Monoclinic Ge2TeSe4S2 from first principles

This crystal was derived from Sn2TeS6 (P-31m) by replacing 66.7% of the S by Se in an ordered pattern, then replacing Sn by Ge.

How was it computed?
r2SCAN+rVV10: meta-GGA DFT (our DFT code), gave the structure
rVV10: plane-wave DFT (our DFT code), relaxed for itself
mBEEF: meta-GGA DFT (VASP), at the r2SCAN+rVV10 geometry

Computing times, on virtual CPUs of a shared AMD EPYC server
Method | k-points | One run
r2SCAN+rVV10 (our DFT code) | 5×5×5 | 94 s on 1 CPU
rVV10 (our DFT code) | 5×5×5 | 68 s on 1 CPU
mBEEF (VASP) | 5×5×5 | not given
r2SCAN (GPAW) | 5×5×5 | not given
HSE06 (our DFT code) | 5×5×5 | 1.9 min on 4 CPUs
One run is the wall time to compute the 9-atom cell from scratch, at fixed geometry with those k-points, plus any analysis of its bands, orbitals and charges, which differs between methods.

Spin-orbit coupling is left out of the properties listed below, though the crystal holds Te. The formation energy's elemental references include the S8 molecule. mBEEF is a meta-GGA that was fitted to molecules, solids and adsorption together. mBEEF typically makes a semiconductor's gap 0.5 eV too narrow. The density of states is a broadened average over interpolated bands, and can be 20% or more from the value at the Fermi level itself.

What does the calculation predict?
Property | r2SCAN+rVV10 | rVV10 | mBEEF
Band gap (eV) | 0.00 | 0.00 | 0.17
Formation energy (eV/atom) | −0.136 | −0.083 | n/a
Volume per atom (Å³) | 23.99 | 24.59 | n/a
Density of states at E_F (states/eV per atom) | 0.08 | 0.18 | n/a
Highest phonon at Γ (cm⁻¹) | 320 | 287 | n/a

It has no band gap in r2SCAN+rVV10.

What is known of its stability?
At 0 K, r2SCAN+rVV10 finds no imaginary vibration at the zone centre.

Where are the atoms?
The crystal is monoclinic (C2). Its primitive cell in POSCAR format:
Ge2TeSe4S2
1.0
6.3458 0.0243 -0.0635
-3.1519 5.4592 0.1269
-0.0557 0.0964 6.2222
Se S Ge Te
4 2 2 1
Direct
0.3598 0.9929 0.2502
0.9995 0.3529 0.25
0.9995 0.6466 0.75
0.3598 0.3669 0.7498
0.6397 0.0064 0.7766
0.6397 0.6332 0.2234
0.3423 0.6711 0
0.6658 0.3329 0
0.994 0.997 0